Relaxed structures: NbC

In NbC, one Nb atom in 16 was replaced by Ru, In or Sb. All runs used one cell of 32 atoms, in which the atoms and the lattice relaxed.

Ru substituting for Nb in NbC (Fm-3m), 1 in 16, relaxed in r2SCAN:
{"group": "Im-3m", "cell": {"a": 8.944}, "sites": [["C", "8c", 0.25, 0.25, 0.25], ["C", "12d", 0, 0.25, 0.5], ["C", "12e", 0, 0, 0.2497], ["Nb", "6b", 0, 0, 0.5], ["Nb", "24h", 0, 0.2512, 0.2512], ["Ru", "2a", 0, 0, 0]]}

Ru substituting for Nb in NbC (Fm-3m), 1 in 16, relaxed in PBEsol:
{"group": "Im-3m", "cell": {"a": 8.879}, "sites": [["C", "8c", 0.25, 0.25, 0.25], ["C", "12d", 0, 0.25, 0.5], ["C", "12e", 0, 0, 0.2486], ["Nb", "6b", 0, 0, 0.5], ["Nb", "24h", 0, 0.2512, 0.2512], ["Ru", "2a", 0, 0, 0]]}

Ru substituting for Nb in NbC (Fm-3m), 1 in 16, relaxed in r2SCAN+SOC:
{"group": "Im-3m", "cell": {"a": 8.944}, "sites": [["C", "8c", 0.25, 0.25, 0.25], ["C", "12d", 0, 0.25, 0.5], ["C", "12e", 0, 0, 0.2497], ["Nb", "6b", 0, 0, 0.5], ["Nb", "24h", 0, 0.2512, 0.2512], ["Ru", "2a", 0, 0, 0]]}

Ru substituting for Nb in NbC (Fm-3m), 1 in 16, relaxed in HSE06:
{"group": "Im-3m", "cell": {"a": 8.887}, "sites": [["C", "8c", 0.25, 0.25, 0.25], ["C", "12d", 0, 0.25, 0.5], ["C", "12e", 0, 0, 0.2502], ["Nb", "6b", 0, 0, 0.5], ["Nb", "24h", 0, 0.2517, 0.2517], ["Ru", "2a", 0, 0, 0]]}

In substituting for Nb in NbC (Fm-3m), 1 in 16, relaxed in r2SCAN:
{"group": "Im-3m", "cell": {"a": 9.0}, "sites": [["C", "8c", 0.25, 0.25, 0.25], ["C", "12d", 0, 0.25, 0.5], ["C", "12e", 0, 0, 0.256], ["In", "2a", 0, 0, 0], ["Nb", "6b", 0, 0, 0.5], ["Nb", "24h", 0, 0.2527, 0.2527]]}

In substituting for Nb in NbC (Fm-3m), 1 in 16, relaxed in PBEsol:
{"group": "Im-3m", "cell": {"a": 8.936}, "sites": [["C", "8c", 0.25, 0.25, 0.25], ["C", "12d", 0, 0.25, 0.5], ["C", "12e", 0, 0, 0.2559], ["In", "2a", 0, 0, 0], ["Nb", "6b", 0, 0, 0.5], ["Nb", "24h", 0, 0.2524, 0.2524]]}

In substituting for Nb in NbC (Fm-3m), 1 in 16, relaxed in r2SCAN+SOC:
{"group": "Im-3m", "cell": {"a": 9.0}, "sites": [["C", "8c", 0.25, 0.25, 0.25], ["C", "12d", 0, 0.25, 0.5], ["C", "12e", 0, 0, 0.256], ["In", "2a", 0, 0, 0], ["Nb", "6b", 0, 0, 0.5], ["Nb", "24h", 0, 0.2527, 0.2527]]}

In substituting for Nb in NbC (Fm-3m), 1 in 16, relaxed in HSE06:
{"group": "Im-3m", "cell": {"a": 8.943}, "sites": [["C", "8c", 0.25, 0.25, 0.25], ["C", "12d", 0, 0.25, 0.5], ["C", "12e", 0, 0, 0.2563], ["In", "2a", 0, 0, 0], ["Nb", "6b", 0, 0, 0.5], ["Nb", "24h", 0, 0.2529, 0.2529]]}

Sb substituting for Nb in NbC (Fm-3m), 1 in 16, relaxed in r2SCAN:
{"group": "Im-3m", "cell": {"a": 9.011}, "sites": [["C", "8c", 0.25, 0.25, 0.25], ["C", "12d", 0, 0.25, 0.5], ["C", "12e", 0, 0, 0.2514], ["Nb", "6b", 0, 0, 0.5], ["Nb", "24h", 0, 0.2556, 0.2556], ["Sb", "2a", 0, 0, 0]]}

Sb substituting for Nb in NbC (Fm-3m), 1 in 16, relaxed in PBEsol:
{"group": "Im-3m", "cell": {"a": 8.948}, "sites": [["C", "8c", 0.25, 0.25, 0.25], ["C", "12d", 0, 0.25, 0.5], ["C", "12e", 0, 0, 0.2516], ["Nb", "6b", 0, 0, 0.5], ["Nb", "24h", 0, 0.2552, 0.2552], ["Sb", "2a", 0, 0, 0]]}

Sb substituting for Nb in NbC (Fm-3m), 1 in 16, relaxed in r2SCAN+SOC:
{"group": "Im-3m", "cell": {"a": 9.011}, "sites": [["C", "8c", 0.25, 0.25, 0.25], ["C", "12d", 0, 0.25, 0.5], ["C", "12e", 0, 0, 0.2513], ["Nb", "6b", 0, 0, 0.5], ["Nb", "24h", 0, 0.2557, 0.2557], ["Sb", "2a", 0, 0, 0]]}

Sb substituting for Nb in NbC (Fm-3m), 1 in 16, relaxed in HISS:
{"group": "Im-3m", "cell": {"a": 8.924}, "sites": [["C", "8c", 0.25, 0.25, 0.25], ["C", "12d", 0, 0.25, 0.5], ["C", "12e", 0, 0, 0.2508], ["Nb", "6b", 0, 0, 0.5], ["Nb", "24h", 0, 0.2557, 0.2557], ["Sb", "2a", 0, 0, 0]]}

Sb substituting for Nb in NbC (Fm-3m), 1 in 16, relaxed in HSE06:
{"group": "Im-3m", "cell": {"a": 8.954}, "sites": [["C", "8c", 0.25, 0.25, 0.25], ["C", "12d", 0, 0.25, 0.5], ["C", "12e", 0, 0, 0.2516], ["Nb", "6b", 0, 0, 0.5], ["Nb", "24h", 0, 0.2557, 0.2557], ["Sb", "2a", 0, 0, 0]]}
